Crystal record: BaPbF6 (Fm-3m)

This crystal was built from BaSnF6 (Fm-3m) by replacing Sn by Pb.

How was it computed?
We optimised the atoms and lattice with plane-wave HSE06 in VASP, keeping the symmetry. We then ran GLLB-SC (GPAW) on the result. For comparison we relaxed it with r2SCAN (VASP) and the machine-learned potential SevenNet-0.

Computing times, on virtual CPUs of a shared Intel Xeon server
Method | k-points | One run
HSE06 (VASP) | 3×3×3 | not given
r2SCAN (VASP) | 5×5×5 | not given
GLLB-SC (GPAW) | 5×5×5 | 1.8 min on 2 CPUs
mTASK (VASP) | 5×5×5 | not given
TPSSh (VASP) | 3×3×3 | not given
HSE06+BSE (VASP) | 4×4×4 | not given
SevenNet-0 | n/a | under 1 s on 1 CPU
One run is the wall time to compute the 8-atom cell from scratch, at fixed geometry with those k-points, plus any analysis of its bands, orbitals and charges, which differs between methods. Semilocal runs correct the energies, forces and stresses of HSE06 (VASP) and TPSSh (VASP) for a coarse k-mesh, and a single run's time leaves them out. The time of a method with +BSE in its name includes its semilocal bands and screening, but not the run whose gap it borrows.

Spin-orbit coupling is left out of the properties listed below, though the crystal holds Pb. The HSE06 k-mesh is coarse, which can put its gap about 0.05 eV off.

Where are the atoms?
data_BaPbF6
_symmetry_space_group_name_H-M 'Fm-3m'
_symmetry_Int_Tables_number 225
_cell_length_a 9.291
_cell_length_b 9.291
_cell_length_c 9.291
_cell_angle_alpha 90
_cell_angle_beta 90
_cell_angle_gamma 90
loop_
_atom_site_label
_atom_site_fract_x
_atom_site_fract_y
_atom_site_fract_z
F1 0 0 0.2776
Pb1 0 0 0.5
Ba1 0 0 0

Ba has 6 F at 2.58 Å; Pb has 6 F at 2.07 Å.

What does the calculation predict?
Property | Method and value
Band gap (eV) | HSE06 gives 6.03, r2SCAN gives 4.65, GLLB-SC gives 6.85
Formation energy (eV/atom) | HSE06 gives −2.813, r2SCAN gives −2.909, SevenNet-0 gives −2.651
Volume per atom (Å³) | HSE06 gives 25.06, r2SCAN gives 25.15, SevenNet-0 gives 26.27
Bulk modulus (GPa) | HSE06 gives 39, r2SCAN gives 42, SevenNet-0 gives 36
Harmonic-mean electron mass (m_e) | GLLB-SC gives 0.946
Harmonic-mean hole mass (m_e) | r2SCAN gives 1.56, GLLB-SC gives 0.98

In HSE06 the conduction edge is mainly Pb s and F p. Excitons were added by the Bethe-Salpeter equation (HSE06+BSE, in VASP), on PBEsol bands moved rigidly to the gap of HSE06. In tests, such excitons' binding energies lay up to 35% above those of published calculations. The ions are held still. In a polar crystal their screening weakens the real binding, at times severalfold if it is well under 1 eV. HSE06's gap is often 1 to 3 eV too narrow in a wide-gap crystal, and about 1 eV in a thin film, which puts the excitons too low by as much, and an index up to 15% too high. In HSE06+BSE, the lowest direct exciton's binding energy is 3.45 eV and the lowest bright exciton's energy is 3.25 eV. The binding energy counts from the smallest direct gap, and that exciton is dark or weak.

What is known of its stability?
At 0 K, PBEsol in the program GPAW finds no imaginary vibration at the zone centre, though PBEsol in the program VASP finds it unstable, with imaginary vibration at the zone centre (down to 26i cm⁻¹).